Relaxed structures: SrPbTi2O6

Biaxial strain was applied to SrPbTi2O6 in the (010) plane. Positive strain is tensile. The atoms and the rest of the lattice relaxed, so that the only stress is the imposed one.

SrPbTi2O6 (Pmm2), -0.75% biaxial strain in the (010) plane, relaxed in PBEsol (VASP):
{"group": "Pmm2", "cell": {"a": 3.863, "b": 7.835, "c": 3.966}, "sites": [["O", "1a", 0, 0, 0.0426], ["O", "1b", 0, 0.5, 0.0589], ["O", "2g", 0, 0.2581, 0.5564], ["O", "2h", 0.5, 0.2541, 0.0468], ["Pb", "1c", 0.5, 0, 0.6311], ["Sr", "1d", 0.5, 0.5, 0.5899], ["Ti", "2g", 0, 0.2526, 0.0956]]}

SrPbTi2O6 (Pmm2), -1.5% biaxial strain in the (010) plane, relaxed in PBEsol (VASP):
{"group": "Pmm2", "cell": {"a": 3.834, "b": 7.874, "c": 3.937}, "sites": [["O", "1a", 0, 0, 0.0467], ["O", "1b", 0, 0.5, 0.0625], ["O", "2g", 0, 0.2577, 0.5591], ["O", "2h", 0.5, 0.2544, 0.0474], ["Pb", "1c", 0.5, 0, 0.6246], ["Sr", "1d", 0.5, 0.5, 0.587], ["Ti", "2g", 0, 0.2526, 0.0931]]}

SrPbTi2O6 (Pmm2), -2.25% biaxial strain in the (010) plane, relaxed in PBEsol (VASP):
{"group": "Pmm2", "cell": {"a": 3.805, "b": 7.915, "c": 3.907}, "sites": [["O", "1a", 0, 0, 0.0508], ["O", "1b", 0, 0.5, 0.0656], ["O", "2g", 0, 0.2573, 0.5617], ["O", "2h", 0.5, 0.2548, 0.0481], ["Pb", "1c", 0.5, 0, 0.6182], ["Sr", "1d", 0.5, 0.5, 0.5845], ["Ti", "2g", 0, 0.2526, 0.0907]]}

SrPbTi2O6 (Pmm2), -2.25% biaxial strain in the (010) plane, other dimensions held, relaxed in PBEsol (VASP):
{"group": "Pmm2", "cell": {"a": 3.805, "b": 7.794, "c": 3.907}, "sites": [["O", "1a", 0, 0, 0.0512], ["O", "1b", 0, 0.5, 0.0646], ["O", "2g", 0, 0.2567, 0.563], ["O", "2h", 0.5, 0.2548, 0.0509], ["Pb", "1c", 0.5, 0, 0.612], ["Sr", "1d", 0.5, 0.5, 0.5836], ["Ti", "2g", 0, 0.2521, 0.0904]]}
